SnSc2Te4 (I-4m2)

This crystal was modelled from SnSb2Se4 (I-4m2; itself made from GeSb2Te4 by substitution) by replacing Se by Te, then replacing Sb by Sc.

How was it computed?
We optimised the atoms and lattice with plane-wave r2SCAN in VASP, keeping the symmetry. For comparison we relaxed it with PBEsol (VASP) and the machine-learned potential PET-OMAD-S.

Computing times, on virtual CPUs of a shared Intel Xeon server
Method | k-points | One run
r2SCAN (VASP) | 8×8×8 | 6.6 min on 2 CPUs
PBEsol (VASP) | 8×8×8 | 5.2 min on 1 CPU
PET-OMAD-S | n/a | under 1 s on 1 CPU
One run is the wall time to compute the 7-atom cell from scratch, at fixed geometry with those k-points, plus any analysis of its bands, orbitals and charges, which differs between methods.

Spin-orbit coupling is left out of the properties listed below, though the crystal holds Te.

Where are the atoms?
data_SnSc2Te4
_symmetry_space_group_name_H-M 'I-4m2'
_symmetry_Int_Tables_number 119
_cell_length_a 6.042
_cell_length_b 6.042
_cell_length_c 11.989
_cell_angle_alpha 90
_cell_angle_beta 90
_cell_angle_gamma 90
loop_
_atom_site_label
_atom_site_fract_x
_atom_site_fract_y
_atom_site_fract_z
Te1 0.5 0 0.0065
Te2 0 0 0.261
Sn1 0 0 0
Sc1 0 0 0.5
Sc2 0.5 0 0.25

Sc has 6 Te at 2.87 to 3.02 Å; Sn has 6 Te at 3.02 to 3.13 Å.

What does the calculation predict?
Property | Method and value
Band gap (eV) | r2SCAN gives 0.46, PBEsol gives 0.17
Formation energy (eV/atom) | r2SCAN gives −0.995, PBEsol gives −0.842, PET-OMAD-S gives −0.850
Volume per atom (Å³) | r2SCAN gives 31.27, PBEsol gives 29.98, PET-OMAD-S gives 29.89
Bulk modulus (GPa) | PET-OMAD-S gives 47
Harmonic-mean electron mass (m_e) | r2SCAN gives 0.492
Harmonic-mean hole mass (m_e) | r2SCAN gives 0.44

In r2SCAN the gap is indirect; the valence edge is mainly Te p and Sc d; the conduction edge is mainly Sc d.

What is known of its stability?
At 0 K, PET-OMAD-S finds no imaginary vibration in a supercell of 56 atoms.